Relaxed structures: B4N2AsP

Films of B4N2AsP with (11-20) faces were cut to different thicknesses. Each has the bulk's composition, and bare surfaces. The in-plane lattice was held at the bulk's, and all atoms relaxed.

B4N2AsP (R3m), relaxed in PBE (Quantum ESPRESSO):
{"group": "R3m", "cell": {"a": 2.971, "c": 29.466}, "sites": [["As", "3a", 0, 0, 0.4374], ["B", "3a", 0, 0, 0.0038], ["B", "3a", 0, 0, 0.2449], ["B", "3a", 0, 0, 0.5078], ["B", "3a", 0, 0, 0.7403], ["N", "3a", 0, 0, 0.191], ["N", "3a", 0, 0, 0.6874], ["P", "3a", 0, 0, 0.9374]]}

The (11-20) surface of B4N2AsP (R3m), 4.5 Å film, relaxed in PBE (Quantum ESPRESSO):
24
Lattice="9.9708 -0.001 0 -0.8848 5.0694 0 0 0 15.9694" pbc="T T F"
As 2.334 4.698 6.041
P 7.733 2.172 6.195
B 1.91 1.069 6.645
N 0.49 1.129 6.747
B 6.609 3.63 6.721
N 5.145 3.672 6.713
B 4.297 4.893 6.938
B 9.558 2.34 6.953
B 0.136 0.11 7.985
N 5.56 0.948 7.985
B 7.11 1.354 7.985
As 2.788 2.355 7.985
B 4.775 2.809 7.985
N 0.029 3.568 7.985
B 1.54 3.954 7.985
P 7.341 4.851 7.985
B 9.558 2.34 9.016
B 4.297 4.893 9.031
N 0.49 1.129 9.222
B 6.609 3.63 9.248
B 1.91 1.069 9.325
N 5.145 3.672 9.257
P 7.733 2.172 9.774
As 2.334 4.698 9.929

The (11-20) surface of B4N2AsP (R3m), 5.9 Å film, relaxed in PBE (Quantum ESPRESSO):
32
Lattice="9.9708 -0.001 0 -0.8848 5.0694 0 0 0 17.4541" pbc="T T F"
As 2.384 4.788 5.752
P 7.795 2.227 6.018
B 1.976 1.046 6.645
B 6.605 3.591 6.706
N 0.479 1.095 6.76
B -0.36 2.401 6.83
N 5.112 3.608 6.755
B 4.269 4.915 6.811
B 4.692 2.325 7.268
N 0.074 3.686 7.329
B -0.84 4.89 7.284
N 5.576 1.104 7.374
B 1.57 3.996 7.547
B 7.1 1.347 7.652
As 2.706 2.322 7.985
P 7.267 4.81 7.979
P 7.71 2.275 9.476
As 2.263 4.857 9.469
B 6.658 3.881 9.802
B 2.013 1.461 9.907
N 0.516 1.151 10.125
N 5.134 3.639 10.08
B -0.397 2.356 10.171
B 4.249 4.86 10.186
B 4.711 2.381 10.644
B -0.803 4.936 10.624
N 5.555 1.074 10.699
B 7.047 1.057 10.748
N 0.037 3.63 10.694
B 1.533 3.581 10.809
P 7.353 4.762 11.436
As 2.827 2.253 11.702

The (11-20) surface of B4N2AsP (R3m), 7.4 Å film, relaxed in PBE (Quantum ESPRESSO):
40
Lattice="9.9708 -0.001 0 -0.8848 5.0694 0 0 0 18.9388" pbc="T T F"
As 2.307 4.651 5.953
P 7.737 2.168 6.186
B 1.907 1.011 6.631
B 6.596 3.603 6.762
N 0.46 1.096 6.906
N 5.127 3.648 6.927
B -0.401 2.337 7.057
B 4.269 4.882 7.051
B 1.566 3.857 7.831
B 7.118 1.3 7.912
As 2.763 2.267 7.865
P 7.313 4.821 7.959
B 0.115 0.138 8.097
N 5.554 0.962 8.072
B 4.762 2.667 8.088
N 0.036 3.493 8.059
B 5.224 0.148 9.469
N 0.5 0.921 9.469
B 2 1.316 9.469
P 7.725 2.257 9.469
B -0.301 2.683 9.469
N 5.121 3.448 9.469
B 6.652 3.811 9.469
As 2.288 4.79 9.469
B 0.115 0.138 10.842
N 5.554 0.962 10.866
B 4.762 2.667 10.851
N 0.036 3.493 10.88
B 7.118 1.3 11.027
P 7.313 4.821 10.98
As 2.763 2.267 11.074
B 1.566 3.857 11.108
B -0.401 2.337 11.882
B 4.269 4.882 11.887
N 0.46 1.096 12.033
N 5.127 3.648 12.012
B 6.596 3.603 12.177
B 1.907 1.011 12.308
P 7.737 2.168 12.753
As 2.307 4.651 12.986
